Orthorhombic Co2Cu3Al4 from first principles

The starting structure is that of Al2Cu (P4/mmm), with 1/3 of the Al replaced by Co in one ordered arrangement.

We optimised the atoms and lattice with plane-wave PBEsol in VASP, keeping the symmetry. We then ran mBEEF (VASP) on the result. For comparison we relaxed it with the machine-learned potential PET-OMat-S.

Computing times, on virtual CPUs of a shared Intel Xeon server
Method | k-points | One run
PBEsol (VASP) | 8×8×4 | not given
mBEEF (VASP) | 8×8×4 | not given
PET-OMat-S | n/a | under 1 s on 1 CPU
PBEsol+DMFT (w2dynamics) | 10×8×4 | 12 min on 8 CPUs
One run is the wall time to compute the 9-atom cell from scratch, at fixed geometry with those k-points, plus any analysis of its bands, orbitals and charges, which differs between methods. DMFT's k-points and times are for primitive cells, which can have fewer atoms, and one run covers its bands and all the iterations of its loop.

A machine-learned potential finds that this structure, once disturbed, distorts and gains at least 321 meV per atom. mBEEF is a meta-GGA that was fitted to molecules, solids and adsorption together. The density of states is a broadened average over interpolated bands, and can be 20% or more from the value at the Fermi level itself. Bulk Co2Cu3Al4 was computed with parallel spins. At its relaxed geometry under PBEsol, one antiparallel start ends about 115 meV per magnetic atom higher, and no other order was tried.

The crystal is orthorhombic (Pmmm). Its primitive cell in POSCAR format:
Co2Cu3Al4
1.0
4.0613 0 0
0 3.988 0
0 0 8.1244
Al Co Cu
4 2 3
Direct
0.5 0 0.8346
0.5 0 0.1654
0.5 0 0.5
0 0.5 0.5
0 0.5 0.8439
0 0.5 0.1561
0 0 0.6699
0 0 0
0 0 0.3301

Property | PBEsol | PET-OMat-S | mBEEF
Formation energy (eV/atom) | 0.189 | 0.167 | n/a
Spin moment per atom (μB) | 0.29 | n/a | 0.42
Volume per atom (Å³) | 14.62 | 15.14 | n/a
Density of states at E_F (states/eV per atom) | 0.76 | n/a | 0.41

It has no band gap in PBEsol, and the states at the Fermi level are mainly Co d. Dynamical mean-field theory (PBEsol+DMFT in w2dynamics; U = 7.3 eV and J = 0.88 eV on Co d) describes the paramagnet at 600 K. Such results depend on U and J. The paramagnet is a metal whose quasiparticles are damped, so its mass enhancement is rough. It has a mass enhancement of 3.3 and unscreened d moments of up to 1.2 μB.

At 0 K, PET-OMat-S finds it unstable, with imaginary vibration at the zone centre (down to 126i cm⁻¹). In PBEsol it is unstable against its elements.